Relaxed structures: AlP

In AlP, one P atom in 27 was replaced by As or Se. All runs used one cell of 54 atoms, in which the atoms and the lattice relaxed.

As substituting for P in AlP (F-43m), 1 in 27, relaxed in PBE (GPAW):
{"group": "F-43m", "cell": {"a": 16.562}, "sites": [["Al", "4d", 0.25, 0.25, 0.75], ["Al", "16e", 0.0834, 0.0834, 0.4166], ["Al", "16e", 0.0854, 0.0854, 0.0854], ["Al", "24g", 0.0833, 0.25, 0.25], ["Al", "48h", 0.0833, 0.0833, 0.7499], ["As", "4a", 0, 0, 0], ["P", "16e", 0.1667, 0.1667, 0.6667], ["P", "16e", 0.1667, 0.1667, 0.3333], ["P", "24f", 0, 0, 0.3334], ["P", "48h", 0.0001, 0.1672, 0.8328]]}

Se substituting for P in AlP (F-43m), 1 in 27, relaxed in PBE (GPAW):
{"group": "F-43m", "cell": {"a": 16.547}, "sites": [["Al", "4d", 0.25, 0.25, 0.75], ["Al", "16e", 0.0832, 0.0832, 0.4168], ["Al", "16e", 0.0887, 0.0887, 0.0887], ["Al", "24g", 0.0839, 0.25, 0.25], ["Al", "48h", 0.0832, 0.0832, 0.7493], ["P", "16e", 0.1665, 0.1665, 0.3335], ["P", "16e", 0.1667, 0.1667, 0.6667], ["P", "24f", 0, 0, 0.3336], ["P", "48h", 0.0007, 0.1672, 0.8328], ["Se", "4a", 0, 0, 0]]}
